Orthorhombic Ti2NbVSi4 from first principles

The starting structure is that of TiSi (Pmm2), with 1/4 of the Ti replaced by V and 1/4 of the Ti replaced by Nb in one ordered arrangement.

Method
Structure relaxed by PBE in the program Quantum ESPRESSO. Relaxed separately: the machine-learned potential PET-MAD-S 1.6 and PBEsol (VASP).

Computing times, on virtual CPUs of a shared server
Method | k-points | One run
PBE (Quantum ESPRESSO) | 11×5×8 | 2.1 min on 6 CPUs
PBEsol (VASP) | 11×5×8 | not given
r2SCAN (VASP) | 11×5×8 | not given
PET-MAD-S 1.6 | n/a | under 1 s on 1 CPU
One run is the wall time to compute the 8-atom cell from scratch, at fixed geometry with those k-points, plus any analysis of its bands, orbitals and charges, which differs between methods.

The density of states is a broadened average over interpolated bands, and can be 20% or more from the value at the Fermi level itself.

Structure
The crystal is orthorhombic (Pmmm). Its primitive cell in POSCAR format:
Ti2NbVSi4
1.0
3.5133 0 0
0 0 -7.5316
0 4.3984 0
Si Ti V Nb
4 2 1 1
Direct
0 0.7544 0.5508
0 0.2456 0.5508
0.5 0.2397 0.0508
0.5 0.7603 0.0508
0.5 0.5 0.5508
0.5 0 0.5508
0 0 0.0508
0 0.5 0.0508

Properties
Method | Formation energy (eV/atom) | Volume per atom (Å³) | Density of states at E_F (states/eV per atom) | Highest phonon at Γ (cm⁻¹)
PBE | −0.421 | 14.55 | 0.59 | n/a
PET-MAD-S 1.6 | −0.406 | 14.33 | n/a | 421
PBEsol | −0.498 | 14.15 | 0.58 | n/a

It has no band gap in PBE, and the states at the Fermi level are mainly Ti d and V d.

Stability
At 0 K, local-orbital PBE in the program CP2K finds no imaginary vibration at the zone centre, though PET-MAD-S 1.6 finds it unstable, with imaginary vibration at the zone centre (down to 47i cm⁻¹).